Relaxed structures: Cs2LiYCl6

The Li and Y atoms of Cs2LiYCl6 were arranged in different patterns on the sites that they share. All patterns used one cell of 20 atoms with 4 of these sites, and the atoms and the lattice relaxed.

Cs2LiYCl6 (I4/mmm), relaxed in r2SCAN:
{"group": "I4/mmm", "cell": {"a": 7.42, "c": 10.492}, "sites": [["Cl", "4e", 0, 0, 0.2511], ["Cl", "8h", 0.249, 0.249, 0.5], ["Cs", "4d", 0, 0.5, 0.25], ["Li", "2b", 0, 0, 0.5], ["Y", "2a", 0, 0, 0]]}

Cs2LiYCl6 (I4/mmm), relaxed in PBEsol:
{"group": "I4/mmm", "cell": {"a": 7.326, "c": 10.359}, "sites": [["Cl", "4e", 0, 0, 0.2519], ["Cl", "8h", 0.2481, 0.2481, 0.5], ["Cs", "4d", 0, 0.5, 0.25], ["Li", "2b", 0, 0, 0.5], ["Y", "2a", 0, 0, 0]]}

Cs2LiYCl6 (P4/mmm), P4/mmm order with 67% unlike pairs, relaxed in r2SCAN:
{"group": "P4/mmm", "cell": {"a": 7.439, "c": 5.317}, "sites": [["Cl", "1b", 0, 0, 0.5], ["Cl", "1d", 0.5, 0.5, 0.5], ["Cl", "4j", 0.2532, 0.2532, 0], ["Cs", "2e", 0, 0.5, 0.5], ["Li", "1a", 0, 0, 0], ["Y", "1c", 0.5, 0.5, 0]]}

Cs2LiYCl6 (P4/mmm), P4/mmm order with 67% unlike pairs, relaxed in PBEsol:
{"group": "P4/mmm", "cell": {"a": 7.338, "c": 5.258}, "sites": [["Cl", "1b", 0, 0, 0.5], ["Cl", "1d", 0.5, 0.5, 0.5], ["Cl", "4j", 0.252, 0.252, 0], ["Cs", "2e", 0, 0.5, 0.5], ["Li", "1a", 0, 0, 0], ["Y", "1c", 0.5, 0.5, 0]]}

Cs2LiYCl6 (P4/mmm), P4/mmm order with 33% unlike pairs, relaxed in r2SCAN:
{"group": "P4/mmm", "cell": {"a": 5.283, "c": 10.957}, "sites": [["Cl", "2e", 0, 0.5, 0.5], ["Cl", "2f", 0, 0.5, 0], ["Cl", "2g", 0, 0, 0.2346], ["Cs", "2h", 0.5, 0.5, 0.2979], ["Li", "1b", 0, 0, 0.5], ["Y", "1a", 0, 0, 0]]}

Cs2LiYCl6 (P4/mmm), P4/mmm order with 33% unlike pairs, relaxed in PBEsol:
{"group": "P4/mmm", "cell": {"a": 5.226, "c": 10.82}, "sites": [["Cl", "2e", 0, 0.5, 0.5], ["Cl", "2f", 0, 0.5, 0], ["Cl", "2g", 0, 0, 0.2361], ["Cs", "2h", 0.5, 0.5, 0.3003], ["Li", "1b", 0, 0, 0.5], ["Y", "1a", 0, 0, 0]]}
